ZrPtS4 (P2/c)

This crystal was built from ZrPtS4 (P2/m; itself made from PtTe2 by substitution) by rearranging the Zr and Pt atoms into a pattern of space group P2/c.

Our DFT code relaxed the cell in PBE+D3(BJ), with our DFT code's soft PAW datasets, plane waves to 420 eV, Gaussian smearing of 0.02 eV. That geometry also served for the hybrid HSE06@PBE (GPAW). A copy was also relaxed with the machine-learned potential PET-OMAD-S+D3(BJ).

Computing times, on virtual CPUs of a shared Intel Xeon (Granite Rapids) server
Method | k-points | One run
PBE+D3(BJ) (our DFT code) | 4×4×4 | 70 s on 1 CPU
r2SCAN+D3(BJ)-ATM (our DFT code) | 4×4×4 | 54 s on 1 CPU
HSE06@PBE (GPAW) | 2×2×2 | not given
PET-OMAD-S+D3(BJ) | n/a | under 1 s on 1 CPU
One run is the wall time to compute the 12-atom cell from scratch, at fixed geometry with those k-points, plus any analysis of its bands, orbitals and charges, which differs between methods.

A machine-learned potential finds that this structure, once disturbed, distorts and gains at least 11 meV per atom. Spin-orbit coupling is left out of the properties listed below, though the crystal holds Pt. The formation energy's elemental references include the S8 molecule.

Monoclinic, P2/c (No. 13), with a = 5.682 Å, b = 6.883 Å, c = 6.161 Å, β = 91.6°
S 4g (0.273, 0.627, 0.429), 4g (0.235, 0.105, 0.430)
Zr 2e (0, 0.387, 1/4)
Pt 2e (0, 0.139, 3/4)

Zr has 6 S at 2.50 to 2.59 Å; Pt has 6 S at 2.40 to 2.47 Å.

Property | PBE+D3(BJ) | HSE06@PBE | PET-OMAD-S+D3(BJ)
Band gap (eV) | 0.88 | 1.58 | n/a
Formation energy (eV/atom) | −0.983 | n/a | −1.017
Volume per atom (Å³) | 20.07 | n/a | 18.66
Bulk modulus (GPa) | 38 | n/a | 48
Harmonic-mean electron mass (m_e) | 1.129 | n/a | n/a
Shear modulus (GPa) | 19 | n/a | 22

In PBE+D3(BJ) the valence edge is mainly S p; the conduction edge is mainly S p and Pt d. The tight-binding model GFN1-xTB has no result, as it relaxes the crystal to another structure.

At 0 K, PBE+D3(BJ) finds it unstable, with imaginary vibration at the zone centre (down to 42i cm⁻¹).